Relaxed structures: AgCl

One point defect at a time was put into AgCl: Ag vacancy; Cl vacancy; Ag interstitial. The perfect cell has 32 atoms. Its lattice was held, and the atoms relaxed.

A neutral Ag vacancy in AgCl (Fm-3m), 32-atom cell, relaxed in PBEsol (VASP):
{"group": "Im-3m", "cell": {"a": 10.889}, "sites": [["Ag", "6b", 0, 0, 0.5], ["Ag", "24h", 0, 0.2471, 0.2471], ["Cl", "8c", 0.25, 0.25, 0.25], ["Cl", "12d", 0, 0.25, 0.5], ["Cl", "12e", 0, 0, 0.2575]]}

A neutral Cl vacancy in AgCl (Fm-3m), 32-atom cell, relaxed in PBEsol (VASP):
{"group": "Im-3m", "cell": {"a": 10.889}, "sites": [["Ag", "8c", 0.25, 0.25, 0.25], ["Ag", "12d", 0, 0.25, 0.5], ["Ag", "12e", 0, 0, 0.1839], ["Cl", "6b", 0, 0, 0.5], ["Cl", "24h", 0, 0.2472, 0.2472]]}

A neutral Ag interstitial in AgCl (Fm-3m), 32-atom cell, relaxed in PBEsol (VASP):
33
Lattice="-5.4447 5.4447 5.4447 -5.4447 5.4447 -5.4447 -5.4447 -5.4447 -5.4447" pbc="T T T"
Ag -11.444 2.516 -8.234
Ag -8.331 3.117 -5.753
Ag -8.379 -2.284 -5.666
Cl -10.942 2.396 -5.64
Cl -13.27 5.073 -5.379
Cl -7.965 0.273 -5.328
Ag -10.547 5.033 -5.216
Ag -15.218 6.314 -4.355
Cl -8.284 3.173 -3.139
Ag -11.084 3.161 -2.961
Cl -8.557 -2.272 -2.866
Cl -13.648 7.867 -2.785
Cl -10.52 0.568 -2.673
Ag -5.678 2.375 -2.719
Cl -5.297 -0.311 -2.557
Ag -7.876 0.458 -2.56
Ag -13.36 4.978 -2.497
Cl -10.746 5.718 -2.547
Ag -7.978 5.903 -2.458
Cl -5.353 5.073 -2.407
Ag -8.207 2.516 -0.581
Ag -8.137 7.82 -0.26
Cl -5.614 2.396 -0.08
Cl -10.915 2.869 -0.052
Cl -7.975 5.134 0.121
Ag -10.699 5.481 0.164
Cl -10.695 8.11 0.168
Cl -2.646 0.568 0.343
Ag -5.19 5.033 0.316
Ag -5.726 3.117 2.532
Cl -8.203 7.785 2.659
Ag -8.061 5.092 2.802
Ag -6.104 4.846 4.759
